Computed properties of Zr3S2Te4 (R3)

Zr3S2Te4 was built from Zr3S2Se4 (R3; itself made from ZrSe2 by substitution) by replacing Se by Te.

r2SCAN+D3(BJ): meta-GGA DFT (VASP), gave the structure
rev-vdW-DF2: plane-wave DFT (VASP), relaxed for itself
SOGGA11: plane-wave DFT (VASP), at the r2SCAN+D3(BJ) geometry
LDA: plane-wave DFT (GPAW), at the r2SCAN+D3(BJ) geometry

Computing times, on virtual CPUs of a shared AMD EPYC server
Method | k-points | One run
r2SCAN+D3(BJ) (VASP) | 6×6×6 | not given
r2SCAN+D3(BJ) (GPAW) | 6×6×6 | 7.1 min on 8 CPUs
rev-vdW-DF2 (VASP) | 6×6×6 | not given
SOGGA11 (VASP) | 6×6×6 | not given
LDA (GPAW) | 6×6×6 | 7.6 min on 2 CPUs
r2SCAN (VASP) | 6×6×6 | not given
One run is the wall time to compute the 9-atom cell from scratch, at fixed geometry with those k-points, plus any analysis of its bands, orbitals and charges, which differs between methods.

The formation energy's elemental references include the S8 molecule. SOGGA11 is a GGA of the Minnesota family, which keeps the gradient expansion to second order and was otherwise fitted to molecules. The density of states is a broadened average over interpolated bands, and can be 20% or more from the value at the Fermi level itself.

Property | Method and value
Formation energy (eV/atom) | r2SCAN+D3(BJ) gives −1.317, rev-vdW-DF2 gives −1.156
Volume per atom (Å³) | r2SCAN+D3(BJ) gives 28.62, rev-vdW-DF2 gives 27.93
Density of states within 0.4 eV of E_F (states/eV per atom) | r2SCAN+D3(BJ) gives 0.20, rev-vdW-DF2 gives 0.31, SOGGA11 gives 0.25, LDA gives 0.29

It has no band gap in r2SCAN+D3(BJ), and the states at the Fermi level are mainly Zr d and Te p.

data_Zr3S2Te4
_symmetry_space_group_name_H-M 'R3'
_symmetry_Int_Tables_number 146
_cell_length_a 6.724
_cell_length_b 6.724
_cell_length_c 19.733
_cell_angle_alpha 90
_cell_angle_beta 90
_cell_angle_gamma 120
loop_
_atom_site_label
_atom_site_fract_x
_atom_site_fract_y
_atom_site_fract_z
S1 0 0 0.2605
S2 0 0 0.9273
Te1 0.3401 0.3315 0.0872
Te2 0 0 0.5719
Zr1 0.333 0.0119 0.3262